Relaxed structures: Sn3SiGe4

Hydrostatic pressure was applied to Sn3SiGe4. The atoms and the lattice relaxed at each pressure.

Sn3SiGe4 (Pmm2), relaxed in r2SCAN:
{"group": "Pmm2", "cell": {"a": 4.206, "b": 4.24, "c": 12.042}, "sites": [["Ge", "1b", 0, 0.5, 0.3575], ["Ge", "1c", 0.5, 0, 0.1301], ["Ge", "1c", 0.5, 0, 0.618], ["Ge", "1d", 0.5, 0.5, 0.2436], ["Si", "1a", 0, 0, 0.0207], ["Sn", "1a", 0, 0, 0.4872], ["Sn", "1b", 0, 0.5, 0.8964], ["Sn", "1d", 0.5, 0.5, 0.7464]]}

Sn3SiGe4 (Pmm2), at 1.5 GPa, relaxed in r2SCAN:
{"group": "Pmm2", "cell": {"a": 4.172, "b": 4.207, "c": 11.945}, "sites": [["Ge", "1b", 0, 0.5, 0.3572], ["Ge", "1c", 0.5, 0, 0.1302], ["Ge", "1c", 0.5, 0, 0.618], ["Ge", "1d", 0.5, 0.5, 0.2435], ["Si", "1a", 0, 0, 0.021], ["Sn", "1a", 0, 0, 0.4871], ["Sn", "1b", 0, 0.5, 0.8966], ["Sn", "1d", 0.5, 0.5, 0.7464]]}

Sn3SiGe4 (Pmm2), at 1.5 GPa, relaxed in PBEsol:
{"group": "Pmm2", "cell": {"a": 4.16, "b": 4.199, "c": 11.918}, "sites": [["Ge", "1b", 0, 0.5, 0.3569], ["Ge", "1c", 0.5, 0, 0.1302], ["Ge", "1c", 0.5, 0, 0.6181], ["Ge", "1d", 0.5, 0.5, 0.2432], ["Si", "1a", 0, 0, 0.0213], ["Sn", "1a", 0, 0, 0.4868], ["Sn", "1b", 0, 0.5, 0.8971], ["Sn", "1d", 0.5, 0.5, 0.7465]]}

Sn3SiGe4 (Pmm2), at 1.5 GPa, relaxed in HSE06:
{"group": "Pmm2", "cell": {"a": 4.18, "b": 4.204, "c": 11.922}, "sites": [["Ge", "1b", 0, 0.5, 0.3575], ["Ge", "1c", 0.5, 0, 0.1297], ["Ge", "1c", 0.5, 0, 0.6182], ["Ge", "1d", 0.5, 0.5, 0.2436], ["Si", "1a", 0, 0, 0.0205], ["Sn", "1a", 0, 0, 0.4877], ["Sn", "1b", 0, 0.5, 0.896], ["Sn", "1d", 0.5, 0.5, 0.7469]]}

Sn3SiGe4 (Pmm2), at 3 GPa, relaxed in r2SCAN:
{"group": "Pmm2", "cell": {"a": 4.141, "b": 4.176, "c": 11.861}, "sites": [["Ge", "1b", 0, 0.5, 0.357], ["Ge", "1c", 0.5, 0, 0.1303], ["Ge", "1c", 0.5, 0, 0.6179], ["Ge", "1d", 0.5, 0.5, 0.2435], ["Si", "1a", 0, 0, 0.0213], ["Sn", "1a", 0, 0, 0.487], ["Sn", "1b", 0, 0.5, 0.8968], ["Sn", "1d", 0.5, 0.5, 0.7463]]}

Sn3SiGe4 (Pmm2), at 3 GPa, relaxed in PBEsol:
{"group": "Pmm2", "cell": {"a": 4.129, "b": 4.169, "c": 11.827}, "sites": [["Ge", "1b", 0, 0.5, 0.3567], ["Ge", "1c", 0.5, 0, 0.1302], ["Ge", "1c", 0.5, 0, 0.6181], ["Ge", "1d", 0.5, 0.5, 0.243], ["Si", "1a", 0, 0, 0.0216], ["Sn", "1a", 0, 0, 0.4867], ["Sn", "1b", 0, 0.5, 0.8973], ["Sn", "1d", 0.5, 0.5, 0.7465]]}

Sn3SiGe4 (Pmm2), at 3 GPa, relaxed in HSE06:
{"group": "Pmm2", "cell": {"a": 4.15, "b": 4.175, "c": 11.839}, "sites": [["Ge", "1b", 0, 0.5, 0.3573], ["Ge", "1c", 0.5, 0, 0.1297], ["Ge", "1c", 0.5, 0, 0.6181], ["Ge", "1d", 0.5, 0.5, 0.2436], ["Si", "1a", 0, 0, 0.0207], ["Sn", "1a", 0, 0, 0.4876], ["Sn", "1b", 0, 0.5, 0.8962], ["Sn", "1d", 0.5, 0.5, 0.7468]]}

Sn3SiGe4 (Pmm2), at 6 GPa, relaxed in r2SCAN:
{"group": "Pmm2", "cell": {"a": 4.088, "b": 4.124, "c": 11.714}, "sites": [["Ge", "1b", 0, 0.5, 0.3566], ["Ge", "1c", 0.5, 0, 0.1304], ["Ge", "1c", 0.5, 0, 0.6178], ["Ge", "1d", 0.5, 0.5, 0.2433], ["Si", "1a", 0, 0, 0.0218], ["Sn", "1a", 0, 0, 0.4867], ["Sn", "1b", 0, 0.5, 0.8971], ["Sn", "1d", 0.5, 0.5, 0.7463]]}

Sn3SiGe4 (Pmm2), at 6 GPa, relaxed in PBEsol:
{"group": "Pmm2", "cell": {"a": 4.075, "b": 4.117, "c": 11.663}, "sites": [["Ge", "1b", 0, 0.5, 0.3562], ["Ge", "1c", 0.5, 0, 0.1303], ["Ge", "1c", 0.5, 0, 0.618], ["Ge", "1d", 0.5, 0.5, 0.2428], ["Si", "1a", 0, 0, 0.0221], ["Sn", "1a", 0, 0, 0.4863], ["Sn", "1b", 0, 0.5, 0.8978], ["Sn", "1d", 0.5, 0.5, 0.7464]]}

Sn3SiGe4 (Pmm2), at 6 GPa, relaxed in HSE06:
{"group": "Pmm2", "cell": {"a": 4.097, "b": 4.123, "c": 11.699}, "sites": [["Ge", "1b", 0, 0.5, 0.3569], ["Ge", "1c", 0.5, 0, 0.1299], ["Ge", "1c", 0.5, 0, 0.618], ["Ge", "1d", 0.5, 0.5, 0.2435], ["Si", "1a", 0, 0, 0.0212], ["Sn", "1a", 0, 0, 0.4873], ["Sn", "1b", 0, 0.5, 0.8965], ["Sn", "1d", 0.5, 0.5, 0.7467]]}
